Relaxed structures: Mg2YAsO6

The Mg and Y atoms of Mg2YAsO6 were arranged in different patterns on the sites that they share. All patterns used one cell of 20 atoms with 6 of these sites, and the atoms and the lattice relaxed.

Mg2YAsO6 (R3), R3 order with 100% unlike pairs, relaxed in HSE06 (VASP):
{"group": "R3", "cell": {"a": 5.178, "c": 13.982}, "sites": [["As", "3a", 0, 0, 0.519], ["Mg", "3a", 0, 0, 0.2142], ["Mg", "3a", 0, 0, 0.7248], ["O", "9b", 0.04, 0.3506, 0.1187], ["O", "9b", 0.0662, 0.6838, 0.2714], ["Y", "3a", 0, 0, 0.0027]]}

Mg2YAsO6 (R3), R3 order with 100% unlike pairs, relaxed in PBEsol (VASP):
{"group": "R3", "cell": {"a": 5.197, "c": 13.995}, "sites": [["As", "3a", 0, 0, 0.4815], ["Mg", "3a", 0, 0, 0.2752], ["Mg", "3a", 0, 0, 0.7858], ["O", "9b", 0.0135, 0.3715, 0.2152], ["O", "9b", 0.018, 0.7321, 0.3944], ["Y", "3a", 0, 0, 0.9977]]}

Mg2YAsO6 (R3), R3 order with 100% unlike pairs, relaxed in r2SCAN (VASP):
{"group": "R3", "cell": {"a": 5.184, "c": 13.995}, "sites": [["As", "3a", 0, 0, 0.4811], ["Mg", "3a", 0, 0, 0.2756], ["Mg", "3a", 0, 0, 0.7865], ["O", "9b", 0.0162, 0.371, 0.2145], ["O", "9b", 0.021, 0.7346, 0.3946], ["Y", "3a", 0, 0, 0.9984]]}

Mg2YAsO6 (R3), R3 order with 100% unlike pairs, relaxed in mBEEF (VASP):
{"group": "R3", "cell": {"a": 5.187, "c": 14.031}, "sites": [["As", "3a", 0, 0, 0.519], ["Mg", "3a", 0, 0, 0.213], ["Mg", "3a", 0, 0, 0.7243], ["O", "9b", 0.0371, 0.3496, 0.1192], ["O", "9b", 0.0676, 0.6873, 0.2721], ["Y", "3a", 0, 0, 0.0008]]}

Mg2YAsO6 (R3), R3 order with 54% unlike pairs, relaxed in HSE06 (VASP):
{"group": "R3", "cell": {"a": 5.189, "c": 13.538}, "sites": [["As", "3a", 0, 0, 0.4807], ["Mg", "3a", 0, 0, 0.7802], ["Mg", "3a", 0, 0, 0.9947], ["O", "9b", 0.0073, 0.4152, 0.22], ["O", "9b", 0.0636, 0.6947, 0.0646], ["Y", "3a", 0, 0, 0.2597]]}

Mg2YAsO6 (R3), R3 order with 54% unlike pairs, relaxed in PBEsol (VASP):
{"group": "R3", "cell": {"a": 5.207, "c": 13.521}, "sites": [["As", "3a", 0, 0, 0.4812], ["Mg", "3a", 0, 0, 0.7793], ["Mg", "3a", 0, 0, 0.9945], ["O", "9b", 0.0044, 0.4133, 0.221], ["O", "9b", 0.0618, 0.6936, 0.0639], ["Y", "3a", 0, 0, 0.2593]]}

Mg2YAsO6 (R3), R3 order with 54% unlike pairs, relaxed in r2SCAN (VASP):
{"group": "R3", "cell": {"a": 5.195, "c": 13.5}, "sites": [["As", "3a", 0, 0, 0.481], ["Mg", "3a", 0, 0, 0.7797], ["Mg", "3a", 0, 0, 0.994], ["O", "9b", 0.0056, 0.417, 0.2208], ["O", "9b", 0.063, 0.6962, 0.0647], ["Y", "3a", 0, 0, 0.2578]]}

Mg2YAsO6 (R3), R3 order with 54% unlike pairs, relaxed in mBEEF (VASP):
{"group": "R3", "cell": {"a": 5.195, "c": 13.623}, "sites": [["As", "3a", 0, 0, 0.5197], ["Mg", "3a", 0, 0, 0.0049], ["Mg", "3a", 0, 0, 0.2186], ["O", "9b", 0.0266, 0.7279, 0.6022], ["O", "9b", 0.0803, 0.3395, 0.1136], ["Y", "3a", 0, 0, 0.7403]]}

Mg2YAsO6 (R3), R3 order with 46% unlike pairs, relaxed in HSE06 (VASP):
{"group": "R3", "cell": {"a": 5.252, "c": 13.066}, "sites": [["As", "3a", 0, 0, 0.5137], ["Mg", "3a", 0, 0, 0.0114], ["Mg", "3a", 0, 0, 0.7274], ["O", "9b", 0.0358, 0.6098, 0.2697], ["O", "9b", 0.0638, 0.351, 0.1075], ["Y", "3a", 0, 0, 0.2471]]}

Mg2YAsO6 (R3), R3 order with 46% unlike pairs, relaxed in PBEsol (VASP):
{"group": "R3", "cell": {"a": 5.27, "c": 13.069}, "sites": [["As", "3a", 0, 0, 0.4866], ["Mg", "3a", 0, 0, 0.2718], ["Mg", "3a", 0, 0, 0.9889], ["O", "9b", 0.0146, 0.3948, 0.2265], ["O", "9b", 0.0906, 0.7227, 0.0632], ["Y", "3a", 0, 0, 0.7527]]}

Mg2YAsO6 (R3), R3 order with 46% unlike pairs, relaxed in r2SCAN (VASP):
{"group": "R3", "cell": {"a": 5.265, "c": 12.99}, "sites": [["As", "3a", 0, 0, 0.4867], ["Mg", "3a", 0, 0, 0.2718], ["Mg", "3a", 0, 0, 0.9879], ["O", "9b", 0.0184, 0.3975, 0.2276], ["O", "9b", 0.0938, 0.7262, 0.0638], ["Y", "3a", 0, 0, 0.7483]]}

Mg2YAsO6 (R3), R3 order with 46% unlike pairs, relaxed in mBEEF (VASP):
{"group": "R3", "cell": {"a": 5.26, "c": 13.142}, "sites": [["As", "3a", 0, 0, 0.4864], ["Mg", "3a", 0, 0, 0.2741], ["Mg", "3a", 0, 0, 0.9885], ["O", "9b", 0.0173, 0.3947, 0.2258], ["O", "9b", 0.0913, 0.7223, 0.0631], ["Y", "3a", 0, 0, 0.7533]]}

Mg2YAsO6 (R3), R3 order with 23% unlike pairs, relaxed in HSE06 (VASP):
{"group": "R3", "cell": {"a": 5.196, "c": 27.243}, "sites": [["As", "3a", 0, 0, 0.2423], ["As", "3a", 0, 0, 0.7386], ["Mg", "3a", 0, 0, 0.3877], ["Mg", "3a", 0, 0, 0.6398], ["Mg", "3a", 0, 0, 0.8957], ["Mg", "3a", 0, 0, 0.9954], ["O", "9b", 0.0312, 0.3976, 0.3658], ["O", "9b", 0.0369, 0.686, 0.9418], ["O", "9b", 0.0782, 0.3791, 0.8634], ["O", "9b", 0.0845, 0.7441, 0.4422], ["Y", "3a", 0, 0, 0.124], ["Y", "3a", 0, 0, 0.5059]]}

Mg2YAsO6 (R3), R3 order with 23% unlike pairs, relaxed in PBEsol (VASP):
{"group": "R3", "cell": {"a": 5.215, "c": 27.175}, "sites": [["As", "3a", 0, 0, 0.2607], ["As", "3a", 0, 0, 0.758], ["Mg", "3a", 0, 0, 0.0048], ["Mg", "3a", 0, 0, 0.105], ["Mg", "3a", 0, 0, 0.36], ["Mg", "3a", 0, 0, 0.6121], ["O", "9b", 0.0034, 0.5868, 0.8904], ["O", "9b", 0.0139, 0.6467, 0.3914], ["O", "9b", 0.0355, 0.2893, 0.8042], ["O", "9b", 0.0624, 0.3624, 0.9675], ["Y", "3a", 0, 0, 0.4935], ["Y", "3a", 0, 0, 0.8766]]}

Mg2YAsO6 (R3), R3 order with 23% unlike pairs, relaxed in r2SCAN (VASP):
{"group": "R3", "cell": {"a": 5.201, "c": 27.222}, "sites": [["As", "3a", 0, 0, 0.2422], ["As", "3a", 0, 0, 0.7388], ["Mg", "3a", 0, 0, 0.3879], ["Mg", "3a", 0, 0, 0.6402], ["Mg", "3a", 0, 0, 0.8957], ["Mg", "3a", 0, 0, 0.9951], ["O", "9b", 0.0294, 0.3969, 0.3657], ["O", "9b", 0.0345, 0.6851, 0.9419], ["O", "9b", 0.0805, 0.3767, 0.8631], ["O", "9b", 0.0859, 0.7473, 0.4423], ["Y", "3a", 0, 0, 0.123], ["Y", "3a", 0, 0, 0.5068]]}

Mg2YAsO6 (R3), R3 order with 23% unlike pairs, relaxed in mBEEF (VASP):
{"group": "R3", "cell": {"a": 5.201, "c": 27.454}, "sites": [["As", "3a", 0, 0, 0.2427], ["As", "3a", 0, 0, 0.7378], ["Mg", "3a", 0, 0, 0.3881], ["Mg", "3a", 0, 0, 0.64], ["Mg", "3a", 0, 0, 0.8965], ["Mg", "3a", 0, 0, 0.9957], ["O", "9b", 0.0296, 0.3013, 0.6984], ["O", "9b", 0.0354, 0.6862, 0.9419], ["O", "9b", 0.0766, 0.3771, 0.8638], ["O", "9b", 0.0815, 0.7415, 0.4415], ["Y", "3a", 0, 0, 0.1245], ["Y", "3a", 0, 0, 0.5064]]}
